Crystal record: Zr2Ta2Cu (I4/mmm)

Zr2Ta2Cu was modelled from Zr2Ta2Rh (I4/mmm) by replacing Rh by Cu.

Structure relaxed by r2SCAN in our DFT code. Relaxed separately: PBEsol (our DFT code).

Computing times, on virtual CPUs of a shared AMD EPYC server
Method | k-points | One run
r2SCAN (our DFT code) | 12×12×12 | 83 s on 1 CPU
PBEsol (our DFT code) | 12×12×12 | 51 s on 1 CPU
TM (VASP) | 12×12×12 | not given
HSE06 (our DFT code) | 10×10×10 | 58 s on 12 CPUs
One run is the wall time to compute the 5-atom cell from scratch, at fixed geometry with those k-points, plus any analysis of its bands, orbitals and charges, which differs between methods.

The plasma energy is the unscreened one, from the bands' slopes on the Fermi surface, which was sampled on a fine grid of its own, and not on the k-mesh. It is not the plasmon's energy, which is shifted by transitions between bands. Among metals that have been measured, Drude fits to optical data mostly come within 10% of such values for simple and noble metals. They are up to about 40% lower for transition metals and their compounds, and lower still for strongly correlated ones. The mean over directions is a root mean square. Spin-orbit coupling can matter with Ta: in tests on metals with 5d elements, it lowered the plasma energy by 5% typically and 17% at most. The resistivity is only the part that phonons cause in a perfect, ordered crystal, by the Boltzmann equation with harmonic phonons and no thermal expansion. In tests, half of 74 compounds measured 1.1 to 2 times r2SCAN's value, or 1.2 to 2.1 times PBEsol's, in part from their defects. A quarter measured more, carbides often several times as much, and a few about a third less than was computed. Spin-orbit coupling is left out, and can matter with Ta: in tests with Ta, W, Re, Ir and Pt, leaving it out put the resistivity 4 to 36% low. With a mean free path under about 3 nm a real metal's resistivity begins to saturate. That is left out, and may be why PBEsol puts titanium's and vanadium's about 25% high. Vanadium's is 60% high in r2SCAN, which makes its coupling too strong. The mean over directions is the inverse of the mean conductivity, and is near a polycrystal's value.

data_Zr2Ta2Cu
_symmetry_space_group_name_H-M 'I4/mmm'
_symmetry_Int_Tables_number 139
_cell_length_a 3.324
_cell_length_b 3.324
_cell_length_c 16.986
_cell_angle_alpha 90
_cell_angle_beta 90
_cell_angle_gamma 90
loop_
_atom_site_label
_atom_site_fract_x
_atom_site_fract_y
_atom_site_fract_z
Zr1 0 0 0.4026
Cu1 0 0 0
Ta1 0 0 0.2053

Property | Method and value
Formation energy (eV/atom) | r2SCAN gives −0.008, PBEsol gives −0.021
Volume per atom (Å³) | r2SCAN gives 18.77, PBEsol gives 18.23
Resistivity from phonons at 300 K (mean over directions), in μΩ cm | r2SCAN gives 40.8, PBEsol gives 38.3
Drude plasma energy (mean over directions), in eV | r2SCAN gives 4.66, PBEsol gives 4.76

It has no band gap in r2SCAN, and the states at the Fermi level are mainly Zr d and Ta d. It has none in HSE06 either.

At 0 K, r2SCAN finds no imaginary vibration in a supercell of 320 atoms.